Relaxed structures: Ba3SiO5

In Ba3SiO5, one Ba atom in 12 (10-fold site) was replaced by Na, Sc or Bi. All runs used one cell of 36 atoms, in which the atoms and the lattice relaxed.

Na substituting for Ba (10-fold site) in Ba3SiO5 (I4/mcm), 1 in 12, spin-polarized, relaxed in r2SCAN:
36
Lattice="-0.025 7.3328 0.0252 7.3351 -0.025 0.0224 -0.0345 -0.0387 -11.1385" pbc="T T T"
Ba 2.253 1.273 -11.068
Ba 5.002 5.938 -11.062
Ba 1.28 5.005 -10.94
O 4.627 0.925 -9.377
O 0.8 2.599 -9.361
O 6.275 4.393 -9.308
O 2.847 6.333 -9.279
Si 3.744 0.001 -8.348
Na 6.859 0.391 -8.31
Si 7.252 3.512 -8.329
Ba 3.702 3.555 -8.337
O 2.864 0.981 -7.371
O 0.924 4.407 -7.4
O 6.324 2.638 -7.293
O 4.648 6.445 -7.309
Ba 2.246 5.974 -5.735
Ba 1.314 2.255 -5.616
O 3.646 3.645 -5.552
Ba 5.98 4.999 -5.605
O 7.315 -0.041 -5.52
Ba 4.992 1.288 -5.467
O 2.659 0.82 -3.767
O 0.94 4.613 -3.809
O 6.431 2.719 -3.709
O 4.503 6.305 -3.733
Si 0.036 3.697 -2.786
Ba 3.577 3.715 -2.764
Ba 0.033 7.254 -2.772
Si 3.59 7.255 -2.75
O 4.555 0.879 -1.831
O 0.994 2.798 -1.799
O 6.458 4.618 -1.777
O 2.684 6.343 -1.726
Ba 6.003 2.295 -0.068
O 3.644 3.646 0.024
O 7.308 7.306 -0.03

Na substituting for Ba (10-fold site) in Ba3SiO5 (I4/mcm), 1 in 12, spin-polarized, relaxed in PBEsol:
36
Lattice="-0.0259 7.2378 0.0172 7.2379 -0.0259 0.0158 -0.024 -0.0261 -11.1241" pbc="T T T"
Ba 2.243 1.267 -11.067
Ba 4.936 5.876 -11.061
Ba 1.267 4.942 -10.976
O 4.568 0.926 -9.37
O 0.854 2.616 -9.366
O 6.198 4.384 -9.311
O 2.784 6.237 -9.309
Si 3.674 -0.005 -8.344
Na 6.835 0.323 -8.304
Ba 3.637 3.536 -8.335
Si 7.179 3.5 -8.326
O 2.79 0.975 -7.358
O 0.933 4.391 -7.355
O 6.248 2.603 -7.302
O 4.564 6.326 -7.302
Ba 2.232 5.908 -5.693
Ba 1.297 2.239 -5.607
Ba 5.906 4.93 -5.602
O 7.221 -0.039 -5.505
Ba 4.925 1.272 -5.5
O 3.603 3.599 -5.548
O 2.633 0.849 -3.77
O 0.937 4.562 -3.806
O 4.477 6.231 -3.751
O 6.324 2.666 -3.738
Si 0.023 3.64 -2.787
Ba 3.552 3.651 -2.769
Ba 0.013 7.183 -2.776
Si 3.558 7.177 -2.758
O 4.522 0.89 -1.811
O 0.977 2.732 -1.792
O 6.338 4.556 -1.778
O 2.647 6.255 -1.737
O 0 0.003 -0.083
Ba 5.929 2.27 -0.042
O 3.601 3.597 0.008

Sc substituting for Ba (10-fold site) in Ba3SiO5 (I4/mcm), 1 in 12, spin-polarized, relaxed in r2SCAN:
36
Lattice="0.0379 7.7523 -0.0638 7.4437 0.0377 -0.0893 0.135 0.0969 -10.7731" pbc="T T T"
O 3.89 4.054 -10.77
Ba 2.459 1.595 -10.491
Ba 6.139 2.589 -10.526
O 0.219 0.199 -10.412
O 3.021 6.835 -9.194
O 1.026 3.415 -9.12
O 6.948 5.547 -9.059
O 5.261 0.375 -8.95
Sc 7.221 7.52 -8.674
Si 7.509 4.265 -8.172
Si 3.926 7.722 -8.166
Ba 3.586 4.278 -8.021
O 3.248 1.406 -7.67
O 6.195 3.429 -7.7
O 4.34 6.835 -6.859
O 0.197 0.34 -6.773
O 0.927 4.698 -6.787
Ba 5.386 1.589 -5.847
Ba 1.564 2.242 -5.675
O 3.874 3.952 -5.397
Ba 6.038 5.399 -5.318
Ba 2.272 6.255 -5.145
O 3.192 1.068 -3.915
O 6.667 2.838 -3.836
O 1.243 4.524 -3.37
O 4.678 6.676 -3.283
Ba 3.851 3.537 -2.83
Si 3.71 0.152 -2.662
Si 0.093 3.64 -2.63
Ba 7.244 0.348 -2.419
O 6.539 4.605 -1.795
O 2.512 7.284 -1.841
O 4.615 1.079 -1.625
O 0.808 2.602 -1.575
Ba 4.994 6.191 -0.33
Ba 1.426 5.344 -0.234

Sc substituting for Ba (10-fold site) in Ba3SiO5 (I4/mcm), 1 in 12, spin-polarized, relaxed in PBEsol:
36
Lattice="0.0347 7.6791 -0.066 7.3819 0.0347 -0.0849 0.1283 0.0998 -10.6949" pbc="T T T"
O 3.848 4.02 -10.694
Ba 6.084 2.571 -10.452
Ba 2.441 1.582 -10.429
O 0.224 0.215 -10.343
O 1.028 3.374 -9.068
O 2.976 6.76 -9.142
O 6.885 5.506 -9.011
O 5.221 0.388 -8.89
Sc 7.167 7.462 -8.607
Si 7.44 4.22 -8.114
Si 3.877 7.654 -8.106
Ba 3.538 4.232 -7.964
O 6.113 3.386 -7.65
O 3.197 1.415 -7.605
O 4.293 6.759 -6.795
O 0.181 0.333 -6.689
O 0.917 4.652 -6.72
Ba 5.332 1.579 -5.81
Ba 1.543 2.218 -5.619
O 3.841 3.931 -5.358
Ba 5.976 5.349 -5.294
Ba 2.255 6.185 -5.103
O 3.184 1.071 -3.912
O 6.584 2.811 -3.818
O 1.254 4.481 -3.35
O 4.656 6.589 -3.259
Ba 3.838 3.506 -2.813
Si 3.684 0.148 -2.645
Si 0.089 3.607 -2.612
Ba 7.169 0.334 -2.386
O 6.482 4.577 -1.757
O 2.471 7.211 -1.83
O 4.587 1.078 -1.597
O 0.794 2.554 -1.554
Ba 4.948 6.132 -0.317
Ba 1.413 5.292 -0.234

Bi substituting for Ba (10-fold site) in Ba3SiO5 (I4/mcm), 1 in 12, spin-polarized, relaxed in r2SCAN:
36
Lattice="0.0545 7.595 0.0969 7.7303 0.0541 0.018 -0.0266 -0.1441 -10.6664" pbc="T T T"
Ba 2.297 1.383 -10.474
O 3.807 3.809 -10.402
Ba 1.486 5.321 -10.114
O 4.805 0.596 -9.303
O 6.848 4.198 -9.127
O 0.435 1.921 -8.501
O 2.779 6.783 -8.426
Si 4.001 0.04 -7.989
Si 7.684 3.469 -7.927
Ba 4.271 3.749 -7.907
Bi 7.143 0.093 -7.785
O 1.342 4.179 -7.544
O 3.545 1.287 -7.042
O 4.962 6.582 -6.982
O 6.745 3.278 -6.605
Ba 2.294 6.008 -5.768
O -0.009 -0.073 -5.732
Ba 1.59 2.285 -5.437
O 3.904 3.893 -5.055
Ba 5.35 1.575 -4.99
Ba 6.107 5.285 -4.924
O 2.744 0.362 -3.947
O 0.927 4.626 -3.726
O 7.441 2.319 -3.37
O 5.154 6.997 -3.05
Ba 0.372 7.305 -2.701
Si 3.723 0.143 -2.649
Si 0.117 3.669 -2.641
Ba 3.485 4.132 -2.411
O 6.483 4.486 -2.133
O 4.113 1.586 -1.981
O 2.992 6.818 -1.432
O 1.071 3.364 -1.347
Ba 6.215 2.301 -0.269
O 7.691 7.602 -0.262
Ba 5.488 6.117 -0.116

Bi substituting for Ba (10-fold site) in Ba3SiO5 (I4/mcm), 1 in 12, spin-polarized, relaxed in PBEsol:
36
Lattice="0.0586 7.5519 0.0945 7.6458 0.0586 0.0149 -0.0223 -0.1411 -10.5792" pbc="T T T"
Ba 2.276 1.381 -10.388
O 3.774 3.798 -10.31
Ba 1.487 5.3 -10.026
O 4.763 0.549 -9.261
O 6.766 4.206 -9.069
O 0.419 1.903 -8.473
O 2.682 6.793 -8.328
Si 3.945 0.058 -7.917
Si 7.609 3.458 -7.875
Ba 4.24 3.764 -7.836
Bi 7.051 0.077 -7.744
O 1.373 4.145 -7.498
O 3.538 1.346 -6.995
O 4.887 6.537 -6.897
O 6.681 3.274 -6.536
Ba 2.254 5.958 -5.723
O 0.051 7.471 -5.583
Ba 1.584 2.266 -5.402
Ba 5.31 1.573 -4.961
O 3.863 3.875 -5.002
Ba 6.032 5.268 -4.869
O 2.74 0.343 -3.95
O 0.915 4.604 -3.707
O 7.394 2.269 -3.354
O 5.172 6.989 -2.994
Ba 0.393 7.265 -2.684
Si 3.703 0.152 -2.625
Si 0.107 3.633 -2.623
Ba 3.437 4.105 -2.388
O 6.353 4.424 -2.144
O 4.051 1.61 -1.953
O 2.968 6.772 -1.414
O 1.05 3.36 -1.305
Ba 6.147 2.288 -0.26
O 7.622 7.56 -0.259
Ba 5.447 6.073 -0.149
